Relaxed structures: Zr2MoSi2

In Zr2MoSi2, one Si atom in 12 was replaced by C, Ga or In. All runs used one cell of 30 atoms, in which the atoms and the lattice relaxed.

C substituting for Si in Zr2MoSi2 (P4/mbm), 1 in 12, relaxed in r2SCAN:
{"group": "Amm2", "cell": {"a": 11.287, "b": 9.456, "c": 9.409}, "sites": [["C", "2a", 0, 0, 0.8827], ["Mo", "4d", 0, 0.2473, 0.7499], ["Mo", "8f", 0.3297, 0.25, 0.2501], ["Si", "2a", 0, 0, 0.1161], ["Si", "4c", 0.3323, 0, 0.127], ["Si", "4c", 0.3335, 0, 0.8721], ["Si", "4d", 0, 0.1262, 0.4994], ["Si", "8f", 0.329, 0.1272, 0.5017], ["Zr", "2b", 0.5, 0, 0.3266], ["Zr", "2b", 0.5, 0, 0.6738], ["Zr", "4c", 0.1559, 0, 0.6865], ["Zr", "4c", 0.1634, 0, 0.3221], ["Zr", "4e", 0.5, 0.1766, 0.0008], ["Zr", "8f", 0.1615, 0.1716, 0.9945]]}

C substituting for Si in Zr2MoSi2 (P4/mbm), 1 in 12, relaxed in PBEsol:
{"group": "Amm2", "cell": {"a": 11.177, "b": 9.389, "c": 9.355}, "sites": [["C", "2a", 0, 0, 0.8796], ["Mo", "4d", 0, 0.2461, 0.7505], ["Mo", "8f", 0.3296, 0.25, 0.2502], ["Si", "2a", 0, 0, 0.1181], ["Si", "4c", 0.3323, 0, 0.1275], ["Si", "4c", 0.3339, 0, 0.8714], ["Si", "4d", 0, 0.1268, 0.4993], ["Si", "8f", 0.3287, 0.1278, 0.5019], ["Zr", "2b", 0.5, 0, 0.3271], ["Zr", "2b", 0.5, 0, 0.6734], ["Zr", "4c", 0.1556, 0, 0.6866], ["Zr", "4c", 0.1636, 0, 0.3228], ["Zr", "4e", 0.5, 0.1765, 0.0008], ["Zr", "8f", 0.1612, 0.1709, 0.9939]]}

C substituting for Si in Zr2MoSi2 (P4/mbm), 1 in 12, relaxed in r2SCAN+SOC:
{"group": "Amm2", "cell": {"a": 11.289, "b": 9.456, "c": 9.409}, "sites": [["C", "2a", 0, 0, 0.8827], ["Mo", "4d", 0, 0.2473, 0.7499], ["Mo", "8f", 0.3296, 0.25, 0.2501], ["Si", "2a", 0, 0, 0.1161], ["Si", "4c", 0.3323, 0, 0.127], ["Si", "4c", 0.3335, 0, 0.8721], ["Si", "4d", 0, 0.1262, 0.4994], ["Si", "8f", 0.3291, 0.1272, 0.5017], ["Zr", "2b", 0.5, 0, 0.3266], ["Zr", "2b", 0.5, 0, 0.6738], ["Zr", "4c", 0.1559, 0, 0.6864], ["Zr", "4c", 0.1634, 0, 0.3222], ["Zr", "4e", 0.5, 0.1765, 0.0008], ["Zr", "8f", 0.1616, 0.1716, 0.9945]]}

C substituting for Si in Zr2MoSi2 (P4/mbm), 1 in 12, relaxed in HSE06:
{"group": "Amm2", "cell": {"a": 11.237, "b": 9.422, "c": 9.377}, "sites": [["C", "2a", 0, 0, 0.8831], ["Mo", "4d", 0, 0.2472, 0.7499], ["Mo", "8f", 0.3299, 0.25, 0.2501], ["Si", "2a", 0, 0, 0.1162], ["Si", "4c", 0.3323, 0, 0.1273], ["Si", "4c", 0.3336, 0, 0.8718], ["Si", "4d", 0, 0.1264, 0.4993], ["Si", "8f", 0.329, 0.1275, 0.5016], ["Zr", "2b", 0.5, 0, 0.3266], ["Zr", "2b", 0.5, 0, 0.6738], ["Zr", "4c", 0.1556, 0, 0.6868], ["Zr", "4c", 0.1633, 0, 0.3219], ["Zr", "4e", 0.5, 0.1765, 0.0009], ["Zr", "8f", 0.1613, 0.1713, 0.9944]]}

Ga substituting for Si in Zr2MoSi2 (P4/mbm), 1 in 12, relaxed in r2SCAN:
{"group": "Amm2", "cell": {"a": 11.366, "b": 9.538, "c": 9.514}, "sites": [["Ga", "2a", 0, 0, 0.8719], ["Mo", "4d", 0, 0.2464, 0.2488], ["Mo", "8f", 0.3336, 0.25, 0.2499], ["Si", "2a", 0, 0, 0.1274], ["Si", "4c", 0.3326, 0, 0.8731], ["Si", "4c", 0.3333, 0, 0.1272], ["Si", "4d", 0, 0.1275, 0.5006], ["Si", "8f", 0.3338, 0.1269, 0.4998], ["Zr", "2b", 0.5, 0, 0.3249], ["Zr", "2b", 0.5, 0, 0.6752], ["Zr", "4c", 0.1662, 0, 0.3248], ["Zr", "4c", 0.1676, 0, 0.6736], ["Zr", "4e", 0.5, 0.175, 0], ["Zr", "8f", 0.1673, 0.1762, 0.0014]]}

Ga substituting for Si in Zr2MoSi2 (P4/mbm), 1 in 12, relaxed in PBEsol:
{"group": "Amm2", "cell": {"a": 11.252, "b": 9.477, "c": 9.454}, "sites": [["Ga", "2a", 0, 0, 0.8713], ["Mo", "4d", 0, 0.2465, 0.2489], ["Mo", "8f", 0.3336, 0.25, 0.2499], ["Si", "2a", 0, 0, 0.1278], ["Si", "4c", 0.3326, 0, 0.8724], ["Si", "4c", 0.3333, 0, 0.1279], ["Si", "4d", 0, 0.1281, 0.5006], ["Si", "8f", 0.3338, 0.1275, 0.4998], ["Zr", "2b", 0.5, 0, 0.3252], ["Zr", "2b", 0.5, 0, 0.675], ["Zr", "4c", 0.1663, 0, 0.325], ["Zr", "4c", 0.1676, 0, 0.6733], ["Zr", "4e", 0.5, 0.1747, 0], ["Zr", "8f", 0.1673, 0.1759, 0.0014]]}

Ga substituting for Si in Zr2MoSi2 (P4/mbm), 1 in 12, relaxed in r2SCAN+SOC:
{"group": "Amm2", "cell": {"a": 11.368, "b": 9.537, "c": 9.513}, "sites": [["Ga", "2a", 0, 0, 0.8719], ["Mo", "4d", 0, 0.2464, 0.2488], ["Mo", "8f", 0.3336, 0.25, 0.2499], ["Si", "2a", 0, 0, 0.1274], ["Si", "4c", 0.3326, 0, 0.8731], ["Si", "4c", 0.3333, 0, 0.1272], ["Si", "4d", 0, 0.1275, 0.5006], ["Si", "8f", 0.3338, 0.1269, 0.4998], ["Zr", "2b", 0.5, 0, 0.3249], ["Zr", "2b", 0.5, 0, 0.6752], ["Zr", "4c", 0.1662, 0, 0.3248], ["Zr", "4c", 0.1676, 0, 0.6736], ["Zr", "4e", 0.5, 0.175, 0], ["Zr", "8f", 0.1673, 0.1762, 0.0014]]}

Ga substituting for Si in Zr2MoSi2 (P4/mbm), 1 in 12, relaxed in HSE06:
{"group": "Amm2", "cell": {"a": 11.321, "b": 9.506, "c": 9.481}, "sites": [["Ga", "2a", 0, 0, 0.8715], ["Mo", "4d", 0, 0.2462, 0.2488], ["Mo", "8f", 0.3338, 0.2499, 0.2499], ["Si", "2a", 0, 0, 0.1278], ["Si", "4c", 0.3325, 0, 0.8728], ["Si", "4c", 0.3333, 0, 0.1275], ["Si", "4d", 0, 0.1278, 0.5006], ["Si", "8f", 0.3338, 0.1271, 0.4998], ["Zr", "2b", 0.5, 0, 0.3249], ["Zr", "2b", 0.5, 0, 0.6752], ["Zr", "4c", 0.1662, 0, 0.3249], ["Zr", "4c", 0.1677, 0, 0.6734], ["Zr", "4e", 0.5, 0.175, 0], ["Zr", "8f", 0.1673, 0.1763, 0.0016]]}

In substituting for Si in Zr2MoSi2 (P4/mbm), 1 in 12, relaxed in r2SCAN:
{"group": "Amm2", "cell": {"a": 11.414, "b": 9.59, "c": 9.561}, "sites": [["In", "2a", 0, 0, 0.8691], ["Mo", "4d", 0, 0.2407, 0.247], ["Mo", "8f", 0.3353, 0.2498, 0.7493], ["Si", "2a", 0, 0, 0.1334], ["Si", "4c", 0.3325, 0, 0.8734], ["Si", "4c", 0.334, 0, 0.1274], ["Si", "4d", 0, 0.1283, 0.5013], ["Si", "8f", 0.3362, 0.1268, 0.4982], ["Zr", "2b", 0.5, 0, 0.3237], ["Zr", "2b", 0.5, 0, 0.6755], ["Zr", "4c", 0.1677, 0, 0.3258], ["Zr", "4c", 0.1737, 0, 0.668], ["Zr", "4e", 0.5, 0.1742, 0.9997], ["Zr", "8f", 0.1706, 0.1786, 0.0058]]}

In substituting for Si in Zr2MoSi2 (P4/mbm), 1 in 12, relaxed in PBEsol:
{"group": "Amm2", "cell": {"a": 11.298, "b": 9.529, "c": 9.5}, "sites": [["In", "2a", 0, 0, 0.8688], ["Mo", "4d", 0, 0.2409, 0.2471], ["Mo", "8f", 0.3354, 0.2498, 0.7493], ["Si", "2a", 0, 0, 0.1335], ["Si", "4c", 0.3323, 0, 0.8728], ["Si", "4c", 0.334, 0, 0.1281], ["Si", "4d", 0, 0.1288, 0.5013], ["Si", "8f", 0.3363, 0.1274, 0.4982], ["Zr", "2b", 0.5, 0, 0.324], ["Zr", "2b", 0.5, 0, 0.6753], ["Zr", "4c", 0.1678, 0, 0.326], ["Zr", "4c", 0.1736, 0, 0.6676], ["Zr", "4e", 0.5, 0.1739, 0.9997], ["Zr", "8f", 0.1705, 0.1783, 0.0059]]}

In substituting for Si in Zr2MoSi2 (P4/mbm), 1 in 12, relaxed in r2SCAN+SOC:
{"group": "Amm2", "cell": {"a": 11.416, "b": 9.589, "c": 9.56}, "sites": [["In", "2a", 0, 0, 0.8691], ["Mo", "4d", 0, 0.2407, 0.247], ["Mo", "8f", 0.3353, 0.2498, 0.7493], ["Si", "2a", 0, 0, 0.1334], ["Si", "4c", 0.3325, 0, 0.8734], ["Si", "4c", 0.334, 0, 0.1274], ["Si", "4d", 0, 0.1283, 0.5013], ["Si", "8f", 0.3362, 0.1268, 0.4982], ["Zr", "2b", 0.5, 0, 0.3238], ["Zr", "2b", 0.5, 0, 0.6755], ["Zr", "4c", 0.1677, 0, 0.3258], ["Zr", "4c", 0.1736, 0, 0.668], ["Zr", "4e", 0.5, 0.1742, 0.9997], ["Zr", "8f", 0.1705, 0.1786, 0.0057]]}

In substituting for Si in Zr2MoSi2 (P4/mbm), 1 in 12, relaxed in HSE06:
{"group": "Amm2", "cell": {"a": 11.368, "b": 9.556, "c": 9.526}, "sites": [["In", "2a", 0, 0, 0.8691], ["Mo", "4d", 0, 0.2407, 0.2468], ["Mo", "8f", 0.3353, 0.2499, 0.7492], ["Si", "2a", 0, 0, 0.1335], ["Si", "4c", 0.3325, 0, 0.8732], ["Si", "4c", 0.3339, 0, 0.1277], ["Si", "4d", 0, 0.1286, 0.5012], ["Si", "8f", 0.3362, 0.127, 0.4982], ["Zr", "2b", 0.5, 0, 0.3238], ["Zr", "2b", 0.5, 0, 0.6754], ["Zr", "4c", 0.1676, 0, 0.3259], ["Zr", "4c", 0.1735, 0, 0.6679], ["Zr", "4e", 0.5, 0.1742, 0.9998], ["Zr", "8f", 0.1705, 0.1786, 0.006]]}
